Magnetic moments of Eu3Pd8CuAs6 (C2/m)

The starting structure is that of GdPd3As2 (C2/m), with Gd replaced by Eu, and the Pd on one of its sites replaced by Cu.

VASP relaxed the atoms and the lattice in PBE+U, with PBE PAW potentials (Cu, As, Pd, Eu), a 520 eV cutoff, Gaussian smearing of 0.1 eV, U = 6 eV on Eu f and 6×6×3 k-points along the computed cell's own vectors. The spins are collinear and spin–orbit coupling is left out, so no moment has an orbital part. An atom's moment is the part within a sphere round it, so the atoms' moments needn't add up to the cell's. In a test, a search of spin orders like the one below ended with antiparallel spins for three in four known antiferromagnets, and with parallel ones for seven in eight ferromagnets.

Computing times, on virtual CPUs of a shared server
Method | k-points | Work | Runs | Total CPU time
PBE+U (VASP) | 6×6×3 | 1 cell of 18 atoms, relaxed | 7 | 62 h
A total includes any relaxation, mostly from another method's geometry, and further runs for band edges, spin states, other properties or references, whose cells and meshes can differ.

The PBE+U formation energy is against the pure elements, each relaxed by the same method, and has no fitted corrections. In a test on known compounds, such values lay typically 0.05 eV per atom from measured enthalpies, and over 0.18 in one case of ten. It doesn't show whether the crystal is stable against other compounds.

Net spin moment of the 18-atom cell: PBE+U gives 6.98 μB
Formation energy: PBE+U gives −0.700 eV/atom
Volume: PBE+U gives 18.80 Å³ per atom

In PBE+U the state given has antiparallel spins that don't cancel, and no gap or one of under 0.1 eV. Its spins started with sizes of 7 μB on Eu. The crystal was first relaxed from a start with parallel spins, and two other patterns of signs were then tried at that geometry. The lower lay 2 meV per atom of Eu below the first state, so it was relaxed in its turn and is the one given. The first had parallel spins, with a net moment of 20.95 μB for this cell. So small a difference leaves the true order open. The relaxation kept the symmetry of the atoms and their starting spins. Any distortions of under 0.02 Å were then averaged out.

The crystal is monoclinic (C2/m). Its 18-atom cell in POSCAR format:
Eu3Pd8CuAs6
1.0
0 -4.1367 0
-8.4329 2.0684 -0.0248
3.0671 0 -9.6922
Cu As Pd Eu
1 6 8 3
Direct
0.5 0 0.5
0.3653 0.7306 0.5447
0.5364 0.0729 0.775
0.8013 0.6026 0.8699
0.6347 0.2694 0.4553
0.1987 0.3974 0.1301
0.4636 0.9271 0.225
0.6788 0.3576 0.9673
0.955 0.91 0.6584
0.221 0.442 0.3932
0.3212 0.6424 0.0327
0.3733 0.7466 0.7933
0.6267 0.2534 0.2067
0.045 0.09 0.3416
0.779 0.558 0.6068
0.1565 0.3131 0.7016
0 0 0
0.8435 0.6869 0.2984

Spin moments in μB, in the same order of atoms:
PBE+U: 0.00 0.01 −0.02 −0.02 −0.01 0.00 0.00 −0.01 0.00 0.00 0.00 −0.01 0.00 0.00 −0.01 6.70 6.71 −6.70